Relaxed structures: HfZrMn4

In HfZrMn4, the spins of the Mn atoms were started parallel, alternating in sign from one plane of Mn to the next, or absent. The atoms, the lattice and the sizes of the moments relaxed in each state.

HfZrMn4 (P63mc), spins ferromagnetic, relaxed in PBEsol (Quantum ESPRESSO):
{"group": "P6_3mc", "cell": {"a": 4.844, "c": 8.06}, "sites": [["Hf", "2b", "1/3", "2/3", 0.0631], ["Mn", "2a", 0, 0, 0.0008], ["Mn", "6c", 0.1703, 0.3405, 0.7499], ["Zr", "2b", "1/3", "2/3", 0.4365]]}

HfZrMn4 (P63mc), spins ferromagnetic, relaxed in PBE (VASP) (doubtful):
{"group": "P6_3mc", "cell": {"a": 4.899, "c": 8.187}, "sites": [["Hf", "2b", "1/3", "2/3", 0.0637], ["Mn", "2a", 0, 0, 0.0011], ["Mn", "6c", 0.1701, 0.3403, 0.7498], ["Zr", "2b", "1/3", "2/3", 0.4358]]}

HfZrMn4 (P63mc), no spin, relaxed in PBEsol (Quantum ESPRESSO):
{"group": "P6_3mc", "cell": {"a": 4.843, "c": 8.034}, "sites": [["Hf", "2b", "1/3", "2/3", 0.0625], ["Mn", "2a", 0, 0, 0.001], ["Mn", "6c", 0.1704, 0.3409, 0.7499], ["Zr", "2b", "1/3", "2/3", 0.4368]]}

HfZrMn4 (P63mc), no spin, relaxed in PBE (VASP):
{"group": "P6_3mc", "cell": {"a": 4.894, "c": 8.128}, "sites": [["Hf", "2b", "1/3", "2/3", 0.0627], ["Mn", "2a", 0, 0, 0.0011], ["Mn", "6c", 0.1708, 0.3416, 0.7499], ["Zr", "2b", "1/3", "2/3", 0.4365]]}
